Crystal record: Ge3Si3P8 (C2)

Ge3Si3P8 was derived from Hf3Si3N8 (C2; itself made from Si3N4 by substitution) by replacing Hf by Ge, then replacing N by P.

How was it computed?
PBEsol: plane-wave DFT (VASP), gave the structure
PET-MAD-S 1.6: machine-learned potential, relaxed for itself

Computing times, on virtual CPUs of a shared server
Method | k-points | One run
PBEsol (VASP) | 5×5×6 | 2.4 min on 4 CPUs
PET-MAD-S 1.6 | n/a | under 1 s on 1 CPU
One run is the wall time to compute the 14-atom cell from scratch, at fixed geometry with those k-points, plus any analysis of its bands, orbitals and charges, which differs between methods.

The density of states is a broadened average over interpolated bands, and can be 20% or more from the value at the Fermi level itself. The formation energy's elemental references include orthorhombic P.

Where are the atoms?
The crystal is monoclinic, C2 (No. 5), with a = 11.376 Å, b = 8.119 Å, c = 7.753 Å, β = 132.8°. Its sites are P 4c (0.2437, 0.495, 0.216), 4c (0.0059, 0.761, 0.231), 4c (0.0057, 0.233, 0.269), 4c (0.2541, 0.013, 0.234); Si 4c (0.2517, 0.755, 0.117), 2a (0, 0.111, 0); Ge 4c (0.1220, 0.497, 0.368), 2b (0, 0.882, 1/2).

What is known of its stability?
At 0 K, PET-MAD-S 1.6 finds no imaginary vibration at the zone centre. In PBEsol it is unstable against its elements.

What does the calculation predict?
Method | Formation energy (eV/atom) | Volume per atom (Å³) | Bulk modulus (GPa) | Density of states within 0.4 eV of E_F (states/eV per atom)
PBEsol | 0.102 | 18.75 | n/a | 0.27
PET-MAD-S 1.6 | 0.112 | 19.50 | 65 | n/a

It has no band gap in PBEsol, and the states at the Fermi level are mainly P p.